Relaxed structures: La4Ga3Sn

One point defect at a time was put into La4Ga3Sn: Ga vacancy (site 1 of 3); Sn vacancy; La vacancy (next to 5 Ga and 2 Sn). The perfect cell has 32 atoms. Its lattice was held, and the atoms relaxed.

A neutral Ga vacancy (site 1 of 3) in La4Ga3Sn (Pmm2), 32-atom cell, relaxed in r2SCAN:
{"group": "Fmm2", "cell": {"a": 9.352, "b": 17.206, "c": 23.293}, "sites": [["Ga", "4a", 0, 0, 0.3577], ["Ga", "8b", 0.25, 0.25, 0.1126], ["Ga", "8c", 0, 0.1234, 0.2889], ["Ga", "8c", 0, 0.1296, 0.7885], ["Ga", "8c", 0, 0.2481, 0.3564], ["Ga", "8d", 0.2479, 0, 0.1145], ["La", "4a", 0, 0, 0.0047], ["La", "4a", 0, 0, 0.5009], ["La", "8b", 0.25, 0.25, 0.2533], ["La", "8c", 0, 0.1249, 0.6459], ["La", "8c", 0, 0.1254, 0.146], ["La", "8c", 0, 0.2499, 0.0005], ["La", "8d", 0.245, 0, 0.757], ["La", "16e", 0.2498, 0.1292, 0.8873], ["Sn", "16e", 0.2494, 0.125, 0.0362]]}

A neutral Ga vacancy (site 1 of 3) in La4Ga3Sn (Pmm2), 32-atom cell, relaxed in PBEsol:
{"group": "Fmm2", "cell": {"a": 9.118, "b": 16.921, "c": 23.106}, "sites": [["Ga", "4a", 0, 0, 0.3572], ["Ga", "8b", 0.25, 0.25, 0.1125], ["Ga", "8c", 0, 0.1242, 0.2889], ["Ga", "8c", 0, 0.1288, 0.7891], ["Ga", "8c", 0, 0.2482, 0.3571], ["Ga", "8d", 0.2477, 0, 0.1138], ["La", "4a", 0, 0, 0.0009], ["La", "4a", 0, 0, 0.4991], ["La", "8b", 0.25, 0.25, 0.2523], ["La", "8c", 0, 0.1242, 0.6475], ["La", "8c", 0, 0.1253, 0.1471], ["La", "8c", 0, 0.2497, 0.4987], ["La", "8d", 0.2463, 0, 0.7551], ["La", "16e", 0.2492, 0.127, 0.8889], ["Sn", "16e", 0.2491, 0.125, 0.0368]]}

A neutral Sn vacancy in La4Ga3Sn (Pmm2), 32-atom cell, relaxed in r2SCAN:
{"group": "Fmm2", "cell": {"a": 9.352, "b": 17.206, "c": 23.293}, "sites": [["Ga", "8b", 0.25, 0.25, 0.1647], ["Ga", "8c", 0, 0.1232, 0.4885], ["Ga", "8c", 0, 0.128, 0.9867], ["Ga", "8d", 0.2477, 0, 0.6632], ["Ga", "16e", 0.2493, 0.1248, 0.7321], ["La", "4a", 0, 0, 0.2634], ["La", "4a", 0, 0, 0.7615], ["La", "8b", 0.25, 0.25, 0.021], ["La", "8c", 0, 0.1247, 0.1294], ["La", "8c", 0, 0.1248, 0.63], ["La", "8c", 0, 0.2484, 0.264], ["La", "8d", 0.2416, 0, 0.0186], ["La", "16e", 0.2421, 0.124, 0.8775], ["Sn", "4a", 0, 0, 0.4111], ["Sn", "8c", 0, 0.2458, 0.4108]]}

A neutral Sn vacancy in La4Ga3Sn (Pmm2), 32-atom cell, relaxed in PBEsol:
{"group": "Fmm2", "cell": {"a": 9.118, "b": 16.921, "c": 23.106}, "sites": [["Ga", "8b", 0.25, 0.25, 0.1642], ["Ga", "8c", 0, 0.1238, 0.4888], ["Ga", "8c", 0, 0.1263, 0.985], ["Ga", "8d", 0.2485, 0, 0.6638], ["Ga", "16e", 0.2496, 0.1252, 0.7321], ["La", "4a", 0, 0, 0.2652], ["La", "4a", 0, 0, 0.7638], ["La", "8b", 0.25, 0.25, 0.022], ["La", "8c", 0, 0.1242, 0.1274], ["La", "8c", 0, 0.1242, 0.6287], ["La", "8c", 0, 0.2488, 0.2654], ["La", "8d", 0.2434, 0, 0.0209], ["La", "16e", 0.2401, 0.1222, 0.8761], ["Sn", "4a", 0, 0, 0.4119], ["Sn", "8c", 0, 0.245, 0.4108]]}

A neutral La vacancy (next to 5 Ga and 2 Sn) in La4Ga3Sn (Pmm2), 32-atom cell, relaxed in r2SCAN:
{"group": "Fmm2", "cell": {"a": 9.352, "b": 17.206, "c": 23.293}, "sites": [["Ga", "4a", 0, 0, 0.4109], ["Ga", "4a", 0, 0, 0.9234], ["Ga", "8c", 0, 0.1254, 0.4794], ["Ga", "8c", 0, 0.1284, 0.9838], ["Ga", "8c", 0, 0.2484, 0.4129], ["Ga", "16e", 0.2451, 0.128, 0.2366], ["La", "4a", 0, 0, 0.268], ["La", "8b", 0.25, 0.25, 0.013], ["La", "8c", 0, 0.1219, 0.63], ["La", "8c", 0, 0.1238, 0.1249], ["La", "8c", 0, 0.2475, 0.2711], ["La", "8d", 0.2417, 0, 0.5136], ["La", "16e", 0.2416, 0.1223, 0.8785], ["Sn", "8b", 0.25, 0.25, 0.1603], ["Sn", "8d", 0.2496, 0, 0.1639]]}

A neutral La vacancy (next to 5 Ga and 2 Sn) in La4Ga3Sn (Pmm2), 32-atom cell, relaxed in PBEsol:
{"group": "Fmm2", "cell": {"a": 9.118, "b": 16.921, "c": 23.106}, "sites": [["Ga", "4a", 0, 0, 0.4122], ["Ga", "4a", 0, 0, 0.9216], ["Ga", "8c", 0, 0.1256, 0.4798], ["Ga", "8c", 0, 0.1281, 0.9827], ["Ga", "8c", 0, 0.2485, 0.4133], ["Ga", "16e", 0.2479, 0.1266, 0.2371], ["La", "4a", 0, 0, 0.2697], ["La", "8b", 0.25, 0.25, 0.0155], ["La", "8c", 0, 0.1231, 0.6248], ["La", "8c", 0, 0.1235, 0.1231], ["La", "8c", 0, 0.2454, 0.2725], ["La", "8d", 0.244, 0, 0.5154], ["La", "16e", 0.2434, 0.1229, 0.8777], ["Sn", "8b", 0.25, 0.25, 0.1614], ["Sn", "8d", 0.2483, 0, 0.6642]]}
